Crystal record: YZn3N3 (P63/mmc)

YZn3N3 was built from YZn3P3 (P63/mmc) by replacing P by N.

HSE06: hybrid DFT, gave the structure
r2SCAN: meta-GGA DFT, relaxed for itself
SevenNet-0: machine-learned potential, relaxed for itself

Computing times, on virtual CPUs of a shared AMD EPYC server
Method | k-points | One run
HSE06 | 9×9×2 | 48 s on 4 CPUs
r2SCAN | 9×9×2 | 38 s on 1 CPU
SevenNet-0 | n/a | under 1 s on 1 CPU
One run is the wall time to compute the 14-atom cell from scratch, at fixed geometry with those k-points, plus any analysis of its bands, orbitals and charges, which differs between methods.

data_YZn3N3
_symmetry_space_group_name_H-M 'P63/mmc'
_symmetry_Int_Tables_number 194
_cell_length_a 3.402
_cell_length_b 3.402
_cell_length_c 17.257
_cell_angle_alpha 90
_cell_angle_beta 90
_cell_angle_gamma 120
loop_
_atom_site_label
_atom_site_fract_x
_atom_site_fract_y
_atom_site_fract_z
N1 0.6667 0.3333 0.25
N2 0.3333 0.6667 0.0796
Zn1 0.3333 0.6667 0.25
Zn2 0.6667 0.3333 0.1327
Y1 0 0 0

Y has 6 N at 2.40 Å.

Band gap (eV): HSE06 gives 1.82, r2SCAN gives 0.94
Formation energy (eV/atom): HSE06 gives −0.524, r2SCAN gives −0.625, SevenNet-0 gives −0.474
Volume per atom (Å³): HSE06 gives 12.36, r2SCAN gives 12.31, SevenNet-0 gives 12.88
Bulk modulus (GPa): SevenNet-0 gives 137
Harmonic-mean electron mass (m_e): r2SCAN gives 0.156

In HSE06 the gap is direct.

At 0 K, PBEsol in a DFT program finds no imaginary vibration at the zone centre.